Relaxed structures from a DFT study of Ag on Al's site in AlN (P63mc)

They can include metastable forms and reference structures, such as a clean host or a free molecule. Learned potentials proposed many of the starting structures, and made any amorphous part.

A periodic cell (AgAl31N32, charge -2), relaxed in r2SCAN:
64
Lattice="7.7677 2.6908 -4.9791 -1.5535 8.0724 -4.9791 7.7677 2.6908 4.9791" pbc="T T T"
N 4.648 9.866 -8.058
N 7.77 9.853 -8.051
Al 3.098 8.968 -7.46
Al 6.204 8.971 -7.464
N 7.748 6.556 -5.689
N 4.644 6.279 -5.565
N 3.138 8.961 -5.567
N 6.189 9.005 -5.574
N 9.347 8.982 -5.567
N 10.868 11.619 -5.568
Al 3.091 7.172 -4.985
Al 6.209 7.19 -4.992
Al 9.294 7.173 -4.99
Al 7.771 9.839 -4.979
Al 4.651 9.866 -4.968
Al 10.87 9.861 -4.971
Al 12.408 12.566 -4.989
Ag 7.769 4.474 -4.846
N 1.563 4.484 -3.093
N 4.645 4.478 -3.078
N 10.876 4.474 -3.074
N 3.099 7.169 -3.085
N 6.199 7.176 -3.078
N 9.304 7.171 -3.081
N 12.388 7.191 -3.096
N 4.656 9.84 -3.092
N 7.756 9.832 -3.099
N 10.857 9.863 -3.07
N 13.938 9.876 -3.096
N 7.761 4.479 -2.617
Al 3.093 3.579 -2.49
Al 1.552 6.261 -2.48
Al 4.655 6.269 -2.499
Al 10.856 6.271 -2.486
Al 3.109 8.963 -2.481
Al 6.205 8.969 -2.487
Al 9.305 8.96 -2.479
Al 12.414 8.966 -2.482
Al 6.191 3.578 -2.446
Al 9.329 3.571 -2.442
Al 7.753 6.29 -2.446
N 1.799 0.745 -0.714
N 13.721 6.142 -0.708
N 3.09 3.58 -0.592
N 4.647 6.274 -0.6
N 10.821 6.266 -0.596
N 9.332 8.931 -0.587
N 6.203 8.972 -0.59
N 6.146 3.567 -0.539
N 9.365 3.551 -0.538
N 7.74 6.331 -0.539
Al 7.756 4.48 -0.106
Al 3.108 1.773 -0.01
Al 4.625 4.484 0.005
Al 10.89 4.479 -0.002
Al 6.185 7.189 0.005
Al 9.306 7.167 0.011
Al 12.401 7.157 -0.012
Al 7.777 9.862 -0.008
N 7.756 4.479 1.849
N 10.892 4.495 1.879
Al 6.194 3.583 2.469
Al 9.322 3.578 2.462
Al 7.753 6.28 2.468

A periodic cell (AgAl31N32, atomic moments summing to 1.5 μB), relaxed in r2SCAN:
64
Lattice="7.7677 2.6908 -4.9791 -1.5535 8.0724 -4.9791 7.7677 2.6908 4.9791" pbc="T T T"
N 4.66 9.873 -8.054
N 7.774 9.855 -8.049
Al 3.109 8.969 -7.458
Al 6.213 8.976 -7.462
N 4.65 6.285 -5.564
N 7.729 6.52 -5.635
N 3.157 8.97 -5.565
N 6.205 9.002 -5.57
N 9.333 8.984 -5.569
N 10.869 11.644 -5.569
Al 4.597 4.503 -4.962
Ag 7.811 4.467 -5.009
Al 3.098 7.18 -4.981
Al 6.167 7.222 -4.962
Al 9.336 7.197 -4.966
Al 4.67 9.877 -4.966
Al 7.77 9.859 -4.979
Al 10.876 9.866 -4.966
Al 12.421 12.531 -4.964
N 1.557 4.484 -3.077
N 4.648 4.489 -3.066
N 10.884 4.483 -3.069
N 3.104 7.177 -3.081
N 6.202 7.183 -3.065
N 9.313 7.171 -3.075
N 12.406 7.188 -3.088
N 7.77 9.847 -3.092
N 4.662 9.864 -3.075
N 10.869 9.869 -3.07
N 13.959 9.878 -3.089
N 7.768 4.482 -2.842
Al 3.098 3.579 -2.481
Al 6.176 3.574 -2.452
Al 9.356 3.564 -2.461
Al 1.561 6.273 -2.484
Al 4.652 6.282 -2.483
Al 7.758 6.316 -2.454
Al 10.868 6.275 -2.484
Al 3.114 8.966 -2.485
Al 6.218 8.98 -2.482
Al 9.322 8.966 -2.48
Al 12.42 8.973 -2.483
N 1.804 0.749 -0.652
N 13.759 6.191 -0.653
N 3.101 3.581 -0.582
N 6.197 3.595 -0.555
N 9.329 3.583 -0.564
N 4.652 6.283 -0.589
N 7.753 6.286 -0.558
N 10.843 6.268 -0.591
N 9.346 8.923 -0.587
N 6.217 8.975 -0.584
Al 3.161 1.783 0.01
Al 4.643 4.497 0.003
Al 7.766 4.483 0.01
Al 10.882 4.484 0.001
Al 6.196 7.182 0.002
Al 9.316 7.16 0.011
Al 7.804 9.821 0.009
N 7.773 4.482 1.934
N 10.891 4.492 1.889
Al 6.187 3.589 2.46
Al 9.358 3.565 2.478
Al 7.753 6.303 2.46

A periodic cell (AgAl31N32, charge +2), relaxed in r2SCAN:
64
Lattice="7.7677 2.6908 -4.9791 -1.5535 8.0724 -4.9791 7.7677 2.6908 4.9791" pbc="T T T"
N 4.654 9.877 -8.044
N 7.767 9.855 -8.031
Al 3.104 8.968 -7.453
Al 6.204 8.978 -7.455
N 4.632 6.294 -5.561
N 7.694 6.48 -5.611
N 3.139 8.975 -5.558
N 6.201 8.996 -5.557
N 9.311 8.979 -5.56
N 10.86 11.663 -5.56
Ag 7.819 4.455 -5.07
Al 3.086 7.187 -4.967
Al 4.66 9.886 -4.967
Al 7.758 9.864 -4.966
Al 10.872 9.867 -4.95
Al 4.565 4.537 -4.939
Al 0.026 7.094 -4.932
Al 6.121 7.231 -4.939
Al 9.348 7.198 -4.941
Al 12.422 12.523 -4.941
N 1.54 4.483 -3.066
N 4.639 4.497 -3.056
N 10.884 4.49 -3.052
N 3.094 7.183 -3.07
N 6.192 7.186 -3.056
N 9.308 7.176 -3.065
N 12.396 7.195 -3.087
N 4.655 9.878 -3.066
N 7.762 9.861 -3.066
N 10.857 9.876 -3.065
N 13.949 9.884 -3.087
N 7.795 4.469 -2.954
Al 3.089 3.586 -2.472
Al 6.158 3.573 -2.465
Al 9.38 3.554 -2.45
Al 1.557 6.276 -2.48
Al 4.638 6.291 -2.469
Al 7.752 6.335 -2.464
Al 10.863 6.282 -2.476
Al 3.111 8.967 -2.479
Al 6.207 8.984 -2.472
Al 9.321 8.971 -2.474
Al 12.404 8.983 -2.483
N 1.775 0.769 -0.595
N 3.09 3.581 -0.575
N 6.203 3.608 -0.569
N 9.315 3.591 -0.557
N 13.769 6.241 -0.632
N 4.639 6.291 -0.58
N 7.745 6.277 -0.569
N 10.843 6.276 -0.578
N 9.332 8.938 -0.58
N 6.21 8.986 -0.574
Al 3.19 1.811 0.047
Al 4.636 4.51 -0.002
Al 7.762 4.487 0.026
Al 10.871 4.493 0.013
Al 6.18 7.183 -0.002
Al 9.304 7.166 0.012
N 10.876 4.492 1.913
N 7.761 4.488 1.969
Al 6.16 3.601 2.441
Al 7.729 6.318 2.441
Al 9.347 3.573 2.46

A periodic cell (AgAl31N32, charge +4), relaxed in r2SCAN:
64
Lattice="7.7677 2.6908 -4.9791 -1.5535 8.0724 -4.9791 7.7677 2.6908 4.9791" pbc="T T T"
N 4.619 9.885 -7.997
N 7.757 9.879 -8.01
Al 6.197 8.962 -7.425
N 7.699 6.47 -5.682
N 4.623 6.319 -5.554
N 3.079 8.967 -5.551
N 6.179 8.998 -5.571
N 9.325 8.953 -5.567
N 10.892 11.671 -5.56
Al 6.166 7.231 -4.969
Al 9.259 7.179 -4.961
Al 4.639 9.784 -4.969
Al 7.767 9.76 -4.992
Al 10.824 9.853 -4.954
Al 3.061 7.207 -4.947
Al 4.366 4.688 -4.816
Al 12.432 12.22 -4.803
Ag 7.352 4.76 -4.575
N 1.549 4.502 -3.088
N 3.092 7.191 -3.066
N 6.193 7.19 -3.069
N 9.287 7.173 -3.066
N 12.36 7.213 -3.075
N 7.741 9.837 -3.101
N 4.645 9.866 -3.067
N 10.839 9.88 -3.067
N 13.924 9.898 -3.089
N 4.636 4.486 -3.012
N 10.842 4.483 -3.019
Al 3.033 3.573 -2.452
N 7.719 4.451 -2.508
Al 1.574 6.266 -2.46
Al 4.646 6.328 -2.458
Al 10.841 6.308 -2.473
Al 3.115 8.971 -2.468
Al 6.197 8.988 -2.485
Al 9.297 8.972 -2.493
Al 12.397 8.993 -2.478
Al 10.807 11.64 -2.451
Al 7.745 6.359 -2.4
Al 6.118 3.551 -2.318
Al 9.343 3.56 -2.348
N 1.738 0.792 -0.627
N 3.028 3.57 -0.57
N 4.613 6.302 -0.586
N 10.885 6.295 -0.583
N 6.207 8.949 -0.571
N 9.329 8.952 -0.586
N 7.749 6.375 -0.541
N 6.096 3.566 -0.371
N 9.374 3.564 -0.397
Al 7.739 4.55 -0.255
Al 10.962 4.536 0.001
Al 4.512 4.556 0.002
Al 6.167 7.129 0.028
Al 9.308 7.166 0.026
Al 3.264 1.893 0.12
Al 7.782 9.563 0.138
Al 6.182 3.625 1.777
Al 9.294 3.592 1.753
N 7.745 4.555 1.756
N 10.876 4.509 1.895
Al 7.73 6.307 2.429
N 8.363 3.557 4.135

A periodic cell (AgAl31N32, charge -4), relaxed in r2SCAN:
64
Lattice="7.7677 2.6908 -4.9791 -1.5535 8.0724 -4.9791 7.7677 2.6908 4.9791" pbc="T T T"
N 4.683 9.822 -8.019
N 7.772 9.82 -8.04
Al 6.292 8.835 -7.35
Al 3.119 8.961 -7.418
N 7.735 7.211 -6.161
N 4.653 6.283 -5.566
N 3.084 8.954 -5.525
N 6.125 9.05 -5.475
N 9.398 8.998 -5.473
N 10.909 11.632 -5.541
Al 4.706 4.473 -4.982
Al 6.324 7.09 -4.966
Al 9.159 7.069 -4.972
Al 12.449 12.563 -4.95
Ag 7.756 4.799 -4.917
Al 3.09 7.16 -4.946
Al 7.776 9.804 -4.946
Al 4.597 9.867 -4.915
Al 10.895 9.869 -4.937
N 1.646 4.449 -3.22
N 13.858 9.842 -3.229
N 4.674 4.456 -3.071
N 10.862 4.454 -3.059
N 12.388 7.178 -3.079
N 7.752 9.834 -3.066
N 3.054 7.131 -3.048
N 6.146 7.21 -3.023
N 9.352 7.206 -3.022
N 4.617 9.85 -3.047
N 10.868 9.878 -3.042
Al 7.755 6.2 -2.66
Al 3.104 3.571 -2.5
Al 4.632 6.26 -2.497
Al 10.863 6.259 -2.478
Al 3.094 8.931 -2.455
Al 6.187 8.982 -2.484
Al 9.314 8.974 -2.478
Al 12.41 8.96 -2.485
Al 6.185 3.518 -2.394
Al 9.352 3.51 -2.393
Al 1.465 6.128 -2.374
N 7.769 4.37 -2.349
N 1.696 0.761 -0.686
N 13.827 6.159 -0.676
N 3.052 3.581 -0.603
N 10.89 6.246 -0.601
N 4.629 6.255 -0.615
N 7.759 6.346 -0.593
N 6.211 8.981 -0.596
N 9.337 8.956 -0.595
N 6.063 3.544 -0.496
N 9.439 3.514 -0.49
Al 7.757 4.456 -0.292
Al 6.187 7.175 -0.093
Al 9.339 7.162 -0.086
Al 3.031 1.78 0.002
Al 4.577 4.485 0.018
Al 10.923 4.468 0.029
Al 7.775 9.848 0.007
N 7.756 4.477 1.796
N 10.908 4.476 1.912
Al 7.75 6.326 2.243
Al 6.212 3.595 2.473
Al 9.3 3.582 2.461

A periodic cell (AgAl31N32, charge -3, atomic moments summing to 0.5 μB), relaxed in r2SCAN:
64
Lattice="7.7677 2.6908 -4.9791 -1.5535 8.0724 -4.9791 7.7677 2.6908 4.9791" pbc="T T T"
N 7.777 9.839 -8.035
N 4.642 9.852 -8.044
Al 6.204 8.959 -7.455
Al 3.086 8.971 -7.443
N 7.742 6.594 -5.757
N 4.629 6.286 -5.569
N 3.12 8.963 -5.552
N 6.185 8.997 -5.567
N 9.362 8.956 -5.552
N 10.898 11.616 -5.554
Al 9.276 7.133 -4.977
Al -0.009 7.2 -4.978
Al 3.081 7.179 -4.976
Al 6.216 7.163 -4.989
Al 7.783 9.816 -4.98
Al 4.642 9.856 -4.97
Al 10.874 9.857 -4.965
Al 12.432 12.599 -4.979
Ag 7.75 4.493 -4.836
N 1.574 4.481 -3.104
N 4.64 4.483 -3.07
N 10.894 4.474 -3.057
N 3.094 7.171 -3.076
N 6.196 7.178 -3.07
N 9.315 7.183 -3.063
N 12.381 7.206 -3.11
N 4.663 9.836 -3.102
N 7.752 9.819 -3.105
N 10.848 9.871 -3.067
N 13.92 9.875 -3.113
Al 3.093 3.58 -2.489
Al 6.198 3.576 -2.457
Al 1.553 6.245 -2.464
Al 4.653 6.273 -2.498
Al 7.759 6.272 -2.466
Al 10.867 6.276 -2.475
Al 3.125 8.969 -2.465
Al 6.202 8.969 -2.488
Al 9.301 8.969 -2.464
Al 12.402 8.972 -2.483
Al 9.34 3.566 -2.438
N 7.772 4.464 -2.347
N 1.806 0.738 -0.766
N 13.697 6.132 -0.768
N 3.081 3.577 -0.596
N 4.65 6.273 -0.604
N 10.828 6.274 -0.588
N 9.323 8.944 -0.574
N 6.202 8.982 -0.596
N 6.103 3.543 -0.53
N 9.423 3.518 -0.517
N 7.742 6.378 -0.535
Al 7.764 4.475 -0.234
Al 3.069 1.774 0
Al 4.611 4.481 -0.001
Al 10.917 4.48 -0.001
Al 6.184 7.202 -0.004
Al 9.311 7.179 0.007
Al 12.431 7.164 -0.009
N 7.756 4.481 1.791
N 10.896 4.504 1.873
Al 6.196 3.59 2.424
Al 9.315 3.579 2.422
Al 7.747 6.28 2.419

A periodic cell (AgAl31N32, charge -1, atomic moments summing to 0.8 μB), relaxed in r2SCAN:
64
Lattice="7.7677 2.6908 -4.9791 -1.5535 8.0724 -4.9791 7.7677 2.6908 4.9791" pbc="T T T"
N 4.658 9.866 -8.057
N 7.773 9.857 -8.047
Al 3.109 8.97 -7.458
Al 6.212 8.974 -7.46
N 4.654 6.281 -5.561
N 7.755 6.566 -5.636
N 3.153 8.972 -5.566
N 6.198 9.013 -5.57
N 9.348 8.997 -5.567
N 10.863 11.621 -5.566
Ag 7.785 4.481 -4.965
Al 3.101 7.178 -4.983
Al 6.196 7.215 -4.976
Al 9.324 7.202 -4.978
Al 4.666 9.881 -4.97
Al 7.774 9.853 -4.981
Al 10.877 9.864 -4.965
Al 12.405 12.543 -4.981
N 1.561 4.487 -3.084
N 4.65 4.488 -3.071
N 10.886 4.483 -3.068
N 3.105 7.176 -3.084
N 6.205 7.183 -3.069
N 9.32 7.178 -3.076
N 12.407 7.189 -3.092
N 7.768 9.846 -3.092
N 4.662 9.856 -3.087
N 10.873 9.868 -3.065
N 13.959 9.877 -3.09
N 7.774 4.486 -2.811
Al -0.008 3.617 -2.483
Al 3.099 3.583 -2.485
Al 6.185 3.574 -2.466
Al 9.354 3.569 -2.456
Al 1.561 6.272 -2.479
Al 4.656 6.28 -2.491
Al 7.766 6.313 -2.464
Al 10.869 6.278 -2.48
Al 3.116 8.965 -2.479
Al 6.213 8.977 -2.485
Al 9.322 8.967 -2.479
Al 12.426 8.969 -2.479
N 1.812 0.743 -0.66
N 13.727 6.142 -0.665
N 3.106 3.587 -0.586
N 6.195 3.597 -0.563
N 9.331 3.58 -0.557
N 4.656 6.28 -0.593
N 7.75 6.291 -0.561
N 10.827 6.268 -0.59
N 9.342 8.927 -0.586
N 6.212 8.968 -0.586
Al 3.144 1.787 0.005
Al 4.646 4.494 0.002
Al 7.765 4.486 0.009
Al 10.888 4.483 -0.001
Al 6.198 7.182 0.003
Al 9.311 7.163 0.01
Al 12.389 7.167 0
Al 7.791 9.834 0.005
N 7.765 4.485 1.933
N 10.891 4.492 1.888
Al 6.183 3.577 2.497
Al 9.348 3.57 2.488

A periodic cell (AgAl31N32, charge +1, atomic moments summing to 2.3 μB), relaxed in r2SCAN:
64
Lattice="7.7677 2.6908 -4.9791 -1.5535 8.0724 -4.9791 7.7677 2.6908 4.9791" pbc="T T T"
N 4.659 9.87 -8.05
N 7.769 9.865 -8.049
Al 3.108 8.963 -7.465
Al 6.213 8.973 -7.461
N 4.663 6.277 -5.562
N 7.768 6.504 -5.64
N 3.126 8.962 -5.569
N 6.21 8.991 -5.569
N 9.327 8.986 -5.571
N 10.862 11.646 -5.571
Al 4.599 4.502 -4.956
Ag 7.764 4.486 -4.977
Al 3.106 7.175 -4.975
Al 6.168 7.219 -4.956
Al 9.366 7.215 -4.955
Al 4.662 9.865 -4.973
Al 7.769 9.859 -4.973
Al 10.876 9.865 -4.968
Al 12.416 12.498 -4.955
N 1.563 4.492 -3.084
N 4.657 4.486 -3.069
N 10.876 4.483 -3.069
N 3.109 7.174 -3.081
N 6.211 7.177 -3.068
N 9.317 7.173 -3.07
N 12.41 7.184 -3.083
N 4.659 9.854 -3.084
N 7.768 9.85 -3.082
N 10.873 9.867 -3.074
N 13.965 9.877 -3.083
N 7.766 4.485 -2.842
Al 3.102 3.586 -2.485
Al 1.563 6.279 -2.488
Al 4.657 6.28 -2.48
Al 10.87 6.277 -2.481
Al 3.111 8.96 -2.487
Al 6.213 8.974 -2.485
Al 9.327 8.971 -2.486
Al 12.424 8.971 -2.485
Al 6.169 3.565 -2.441
Al 9.364 3.562 -2.44
Al 7.764 6.328 -2.441
N 1.746 0.785 -0.662
N 13.786 6.165 -0.661
N 3.106 3.587 -0.585
N 6.2 3.587 -0.554
N 9.326 3.584 -0.553
N 4.655 6.281 -0.587
N 7.761 6.289 -0.554
N 10.853 6.27 -0.59
N 6.213 8.97 -0.585
N 9.336 8.955 -0.591
Al 3.167 1.812 0.023
Al 4.65 4.498 0.005
Al 7.764 4.486 0.006
Al 10.881 4.486 0.006
Al 6.198 7.177 0.005
Al 9.322 7.174 0.007
Al 7.781 9.804 0.022
N 7.764 4.486 1.929
N 10.888 4.492 1.897
Al 6.189 3.577 2.431
Al 9.341 3.575 2.428
Al 7.764 6.304 2.431

A periodic cell (AgAl31N32, charge +3, atomic moments summing to 0.7 μB), relaxed in r2SCAN:
64
Lattice="7.7677 2.6908 -4.9791 -1.5535 8.0724 -4.9791 7.7677 2.6908 4.9791" pbc="T T T"
N 7.751 9.842 -7.951
N 4.614 9.885 -7.988
Al 3.023 8.96 -7.426
Al 6.192 8.955 -7.399
N 7.688 6.422 -5.674
N 4.612 6.314 -5.547
N 9.315 8.944 -5.543
N 3.086 8.972 -5.544
N 6.179 8.975 -5.546
N 10.888 11.666 -5.542
Al 6.172 7.197 -4.954
Al 9.247 7.156 -4.959
Al 4.644 9.788 -4.972
Al 7.759 9.798 -4.991
Al 3.051 7.208 -4.943
Al 10.814 9.847 -4.939
Ag 7.388 4.519 -4.752
Al 4.379 4.678 -4.815
Al 0.019 6.934 -4.805
Al 12.428 12.238 -4.798
N 1.536 4.497 -3.085
N 3.08 7.194 -3.054
N 6.177 7.208 -3.062
N 9.283 7.175 -3.069
N 12.352 7.219 -3.086
N 4.641 9.884 -3.06
N 7.736 9.858 -3.101
N 10.831 9.884 -3.053
N 13.908 9.904 -3.091
N 4.619 4.49 -3.006
N 10.861 4.498 -2.987
N 7.708 4.457 -2.599
Al 4.64 6.332 -2.455
Al 7.729 6.337 -2.454
Al 10.837 6.311 -2.464
Al 6.2 9.005 -2.473
Al 9.283 8.974 -2.481
Al 12.388 8.996 -2.472
Al 3.023 3.566 -2.45
Al 9.329 3.562 -2.378
Al 1.563 6.257 -2.434
Al 3.11 8.979 -2.45
Al 6.122 3.568 -2.335
N 3.03 3.57 -0.568
N 4.614 6.316 -0.579
N 10.882 6.296 -0.573
N 7.742 6.384 -0.595
N 9.323 8.945 -0.572
N 6.209 8.981 -0.557
N 9.362 3.571 -0.452
N 6.087 3.566 -0.399
N 1.837 0.692 -0.319
Al 7.741 4.56 -0.264
Al 10.926 4.519 0.006
Al 4.506 4.56 -0.017
Al 6.181 7.146 0.019
Al 9.291 7.165 0.02
Al 3.256 1.888 0.142
N 7.692 4.607 1.643
Al 6.176 3.642 1.773
Al 9.219 3.637 1.918
N 10.852 4.504 1.891
Al 7.711 6.305 2.428
N 8.736 3.676 3.843

A periodic cell (AgAl77N78, charge -2), relaxed in r2SCAN:
156
Lattice="10.8748 2.6908 4.9791 6.2141 5.3816 -9.9581 -1.5535 8.0724 9.9581" pbc="T T T"
N 6.216 7.176 -7.592
Al 7.786 6.272 -7.419
N 10.888 6.276 -5.557
N 4.605 6.25 -5.508
N 7.821 6.253 -5.506
Al 6.212 7.179 -5.092
Al 4.65 4.473 -4.956
Al 9.34 7.178 -4.96
Al 12.445 7.18 -4.982
N 4.664 4.475 -3.061
N 7.766 4.474 -3.063
N 6.212 7.178 -3.122
N 9.335 7.183 -3.065
N 12.432 7.177 -3.076
N 15.534 7.17 -3.064
N 7.776 9.874 -3.059
N 10.87 9.875 -3.069
N 13.971 9.866 -3.064
Al 3.101 3.583 -2.48
Al 6.213 3.58 -2.479
Al 4.668 6.284 -2.512
Al 7.759 6.287 -2.522
Al 10.882 6.277 -2.487
Al 13.986 6.276 -2.492
Al 6.213 8.962 -2.51
Al 9.323 8.974 -2.478
Al 12.424 8.973 -2.484
Al 15.521 8.963 -2.441
N 3.119 3.592 -0.581
N 6.221 3.589 -0.585
N 4.676 6.28 -0.6
N 7.766 6.283 -0.618
N 10.881 6.275 -0.594
N 13.981 6.271 -0.598
N 6.216 8.958 -0.597
N 9.327 8.96 -0.585
N 12.416 8.972 -0.585
N 7.792 11.614 -0.569
N 4.669 11.655 -0.581
N 10.877 11.659 -0.575
N 13.98 11.662 -0.576
Al 3.121 1.784 0.009
Al 4.664 4.488 0.003
Al 7.769 4.497 -0.009
Al 10.88 4.483 0.007
Al 3.13 7.181 0.004
Al 6.221 7.172 -0.001
Al 9.32 7.166 -0.012
Al 12.435 7.175 -0.005
Al 7.772 9.844 0.008
Al 4.672 9.871 0.001
Al 10.869 9.862 0.013
Al 13.964 9.867 0.025
Al 6.234 12.558 0.008
Al 9.316 12.562 0.008
Al 12.429 12.56 0.011
N 3.124 1.792 1.921
N 1.557 4.493 1.916
N 4.661 4.485 1.906
N 7.756 4.499 1.872
N 10.878 4.484 1.891
N 3.119 7.179 1.906
N 6.213 7.177 1.902
N 9.305 7.177 1.87
N 12.447 7.181 1.876
N 4.666 9.87 1.905
N 7.771 9.858 1.908
N 10.874 9.86 1.912
N 13.971 9.873 1.919
N 6.226 12.55 1.919
N 9.327 12.556 1.913
N 12.425 12.557 1.909
N 15.524 12.562 1.921
Al 3.102 3.585 2.498
Al 6.224 3.596 2.507
Al 9.31 3.583 2.497
Al 1.562 6.281 2.491
Al 4.665 6.276 2.495
Al 7.774 6.276 2.491
Al 10.876 6.292 2.496
Al 3.114 8.971 2.491
Al 6.216 8.969 2.494
Al 9.322 8.953 2.507
Al 12.429 8.957 2.514
Al 4.665 11.67 2.496
Al 7.772 11.654 2.497
Al 10.877 11.654 2.502
Al 13.978 11.663 2.505
Al 9.334 14.354 2.502
Al 12.445 14.355 2.513
N 9.066 3.442 4.291
N 10.874 6.571 4.29
N 3.092 3.591 4.402
N 6.163 3.596 4.403
N 1.564 6.29 4.391
N 4.654 6.286 4.398
N 7.755 6.284 4.392
N 3.111 8.972 4.388
N 6.205 8.973 4.395
N 9.291 9.002 4.401
N 12.463 9.004 4.406
N 10.871 11.647 4.399
N 4.659 11.662 4.401
N 7.767 11.662 4.398
N 13.995 11.662 4.402
N 12.419 14.303 4.406
N -0.006 3.653 4.45
Al 1.552 4.502 5.005
Al 4.639 4.49 4.989
Al 7.757 4.474 4.983
Al 3.106 7.185 4.993
Al 6.214 7.176 4.986
Al 9.325 7.185 4.981
Al 12.424 7.184 4.984
Al 10.876 9.848 4.977
Al 1.553 9.867 4.974
Al 4.656 9.87 4.987
Al 7.758 9.876 4.986
Al 12.427 12.534 4.986
Al 6.219 12.55 5
Al 9.324 12.554 4.98
Al 13.974 15.248 4.984
Ag 10.879 4.482 5.107
N 0 7.158 6.856
N 3.106 7.182 6.895
N 6.213 7.175 6.888
N 9.315 7.182 6.892
N 1.57 9.878 6.855
N 4.662 9.862 6.883
N 7.762 9.871 6.885
N 10.876 9.862 6.881
N 12.429 12.547 6.885
N 9.324 12.555 6.879
Al 1.546 6.286 7.495
Al 4.659 6.282 7.484
Al 7.774 6.274 7.478
Al 10.873 6.296 7.517
Al 0.015 8.963 7.478
Al 3.1 8.978 7.493
Al 6.214 8.969 7.475
Al 9.319 8.969 7.467
Al 7.769 11.662 7.474
Al 10.876 11.654 7.469
N 0.262 8.823 9.271
N 3.163 8.977 9.388
N 6.227 8.969 9.371
N 9.32 8.976 9.361
N 7.77 11.664 9.366
N 10.876 11.656 9.363
Al 9.311 7.192 9.983
Al 4.686 9.873 9.976
Al 7.777 9.87 9.957
Al 10.875 9.862 9.955
N 7.775 9.85 11.836
N 4.678 9.871 11.876
Al 9.325 8.979 12.458

A periodic cell (AgAl77N78, atomic moments summing to 1.5 μB), relaxed in r2SCAN:
156
Lattice="10.8748 2.6908 4.9791 6.2141 5.3816 -9.9581 -1.5535 8.0724 9.9581" pbc="T T T"
Al 7.806 6.257 -7.438
N 10.877 6.278 -5.556
N 4.647 6.274 -5.54
N 7.778 6.274 -5.539
Al 4.658 4.48 -4.963
Al 7.766 4.483 -4.962
Al 6.213 7.178 -4.982
Al 9.328 7.178 -4.964
Al 12.426 7.18 -4.97
N 4.661 4.484 -3.067
N 7.767 4.484 -3.065
N 6.211 7.177 -3.079
N 9.324 7.174 -3.067
N 12.428 7.178 -3.068
N 15.536 7.176 -3.068
N 7.77 9.861 -3.071
N 10.868 9.87 -3.07
N 13.971 9.872 -3.064
Al 3.107 3.583 -2.483
Al 6.213 3.585 -2.481
Al 4.661 6.279 -2.485
Al 7.763 6.282 -2.49
Al 10.876 6.277 -2.479
Al 13.98 6.277 -2.484
Al 6.215 8.968 -2.484
Al 9.32 8.968 -2.479
Al 12.418 8.972 -2.478
Al 15.502 8.957 -2.456
N 3.107 3.58 -0.58
N 6.216 3.588 -0.584
N 4.66 6.278 -0.585
N 7.763 6.28 -0.594
N 10.878 6.271 -0.576
N 13.983 6.279 -0.589
N 6.215 8.964 -0.583
N 9.331 8.955 -0.584
N 12.427 8.969 -0.582
N 7.803 11.609 -0.578
N 4.671 11.662 -0.579
N 10.886 11.652 -0.577
N 13.983 11.66 -0.574
Al 3.167 1.778 0.015
Al 1.573 4.507 0.016
Al 4.662 4.484 0.005
Al 7.762 4.491 -0.005
Al 10.883 4.481 0.017
Al 3.115 7.184 0.008
Al 6.211 7.173 0.006
Al 9.317 7.169 -0.005
Al 12.433 7.176 0.001
Al 7.779 9.84 0.011
Al 4.665 9.866 0.008
Al 10.874 9.861 0.012
Al 13.973 9.869 0.019
Al 6.26 12.512 0.015
Al 9.331 12.551 0.008
Al 12.43 12.557 0.013
N 3.122 1.793 1.916
N 1.552 4.487 1.91
N 4.654 4.488 1.905
N 7.752 4.497 1.886
N 10.886 4.478 1.936
N 3.107 7.18 1.905
N 6.205 7.178 1.905
N 9.304 7.18 1.886
N 12.436 7.179 1.895
N 4.66 9.871 1.907
N 7.764 9.861 1.91
N 10.871 9.862 1.912
N 13.98 9.869 1.914
N 6.222 12.547 1.916
N 9.324 12.556 1.911
N 12.427 12.556 1.912
N 15.534 12.557 1.915
N 0.002 1.795 2.127
Al 3.106 3.586 2.501
Al 6.208 3.594 2.498
Al 9.297 3.585 2.458
Al 1.557 6.284 2.495
Al 4.655 6.28 2.498
Al 7.759 6.284 2.49
Al 10.865 6.302 2.463
Al 3.109 8.971 2.495
Al 6.21 8.971 2.498
Al 9.314 8.968 2.501
Al 12.428 8.97 2.499
Al 4.665 11.663 2.503
Al 7.775 11.653 2.502
Al 10.874 11.657 2.5
Al 13.981 11.662 2.502
Al 9.334 14.349 2.504
Al 12.433 14.349 2.503
N 9.104 3.5 4.327
N 10.838 6.518 4.327
N -0.005 3.604 4.416
N 3.097 3.587 4.4
N 6.175 3.593 4.398
N 1.557 6.278 4.392
N 4.651 6.284 4.398
N 7.747 6.291 4.394
N 3.108 8.971 4.392
N 6.206 8.976 4.398
N 9.294 9.004 4.4
N 12.437 8.989 4.398
N 4.658 11.664 4.402
N 7.764 11.669 4.402
N 10.872 11.659 4.4
N 13.985 11.665 4.4
N 12.42 14.336 4.402
Ag 10.926 4.466 4.941
Al 1.554 4.49 4.994
Al 4.638 4.493 4.99
Al 7.708 4.509 5
Al 3.101 7.182 4.99
Al 6.197 7.186 4.989
Al 9.272 7.219 4.998
Al 1.559 9.868 4.978
Al 4.656 9.87 4.988
Al 7.751 9.884 4.992
Al 10.868 9.867 4.986
Al 12.425 12.547 4.99
Al 9.321 12.558 4.99
Al 13.979 15.218 4.997
N 0.006 7.154 6.866
N 3.107 7.177 6.89
N 6.21 7.179 6.889
N 9.309 7.183 6.892
N 1.573 9.873 6.867
N 4.665 9.868 6.883
N 7.764 9.874 6.892
N 10.873 9.866 6.887
N 9.322 12.556 6.891
N 12.427 12.556 6.889
Al 1.559 6.271 7.486
Al 4.659 6.28 7.484
Al 7.761 6.283 7.488
Al 10.868 6.318 7.501
Al 0.044 8.943 7.466
Al 3.116 8.971 7.485
Al 6.213 8.972 7.479
Al 9.317 8.977 7.476
Al 7.768 11.665 7.483
Al 10.874 11.659 7.478
N 0.257 8.818 9.306
N 3.17 8.966 9.381
N 6.231 8.967 9.376
N 9.323 8.97 9.371
N 7.772 11.663 9.386
N 10.877 11.657 9.379
Al 9.315 7.182 9.977
Al 4.691 9.87 9.974
Al 7.775 9.863 9.961
Al 10.878 9.858 9.958
N 4.671 9.871 11.875
N 7.772 9.858 11.856
Al 9.328 8.971 12.456
